Computed properties of Ni6GaAl5 (Cmmm)

This crystal was modelled from Co6GaAl5 (Cmmm) by replacing Co by Ni.

We optimised the atoms and lattice with plane-wave r2SCAN in our DFT code, keeping the symmetry. We then ran the hybrid HSE06 (our DFT code) on the result. For comparison we relaxed it with PBEsol (our DFT code) and the machine-learned potential SevenNet-0.

Computing times, on virtual CPUs of a shared AMD EPYC server
Method | k-points | One run
r2SCAN (our DFT code) | 9×9×6 | 2.3 min on 1 CPU
r2SCAN (VASP) | 9×9×6 | not given
PBEsol (our DFT code) | 9×9×6 | 94 s on 1 CPU
r2SCAN+rVV10 (our DFT code) | 9×9×6 | 1.7 min on 6 CPUs
HSE06 (our DFT code) | 9×9×6 | 89 s on 12 CPUs
SevenNet-0 | n/a | under 1 s on 1 CPU
PBEsol+DMFT (w2dynamics) | 10×6×10 | not given
One run is the wall time to compute the 12-atom cell from scratch, at fixed geometry with those k-points, plus any analysis of its bands, orbitals and charges, which differs between methods. DMFT's k-points and times are for primitive cells, which can have fewer atoms, and one run covers its bands and all the iterations of its loop.

The properties listed below are for a state with no moment on Ni. HSE06 tends to make a metal's bands too wide and its moments too large, so a GGA is often nearer to measurement. The density of states is a broadened average over interpolated bands, and can be 20% or more from the value at the Fermi level itself.

data_Ni6GaAl5
_symmetry_space_group_name_H-M 'Cmmm'
_symmetry_Int_Tables_number 65
_cell_length_a 4.064
_cell_length_b 12.19
_cell_length_c 5.696
_cell_angle_alpha 90
_cell_angle_beta 90
_cell_angle_gamma 90
loop_
_atom_site_label
_atom_site_fract_x
_atom_site_fract_y
_atom_site_fract_z
Al1 0 0.5 0.5
Al2 0 0.1675 0
Al3 0 0.167 0.5
Ni1 0 0 0.2508
Ni2 0 0.3333 0.2502
Ga1 0 0.5 0

At 0 K, PBEsol finds no imaginary vibration at the zone centre.

Property | r2SCAN | HSE06 | PBEsol | SevenNet-0
Formation energy (eV/atom) | −0.627 | n/a | −0.633 | −0.624
Volume per atom (Å³) | 11.76 | n/a | 11.74 | 12.07
Bulk modulus (GPa) | n/a | n/a | 175 | 170
Density of states within 0.4 eV of E_F (states/eV per atom) | 0.44 | 0.31 | 0.45 | n/a
Shear modulus (GPa) | n/a | n/a | 78 | 32
Debye temperature from elasticity (K) | n/a | n/a | 503 | 332
Highest phonon at Γ (cm⁻¹) | n/a | n/a | 371 | 320

It has no band gap in r2SCAN. It has none in HSE06 either. Dynamical mean-field theory (PBEsol+DMFT in w2dynamics; U = 8.5 eV and J = 0.93 eV on Ni d) describes the paramagnet at 600 K. Such results depend on U and J. The paramagnet is a Fermi liquid. It has a mass enhancement of 1.2 and no large unscreened d moment.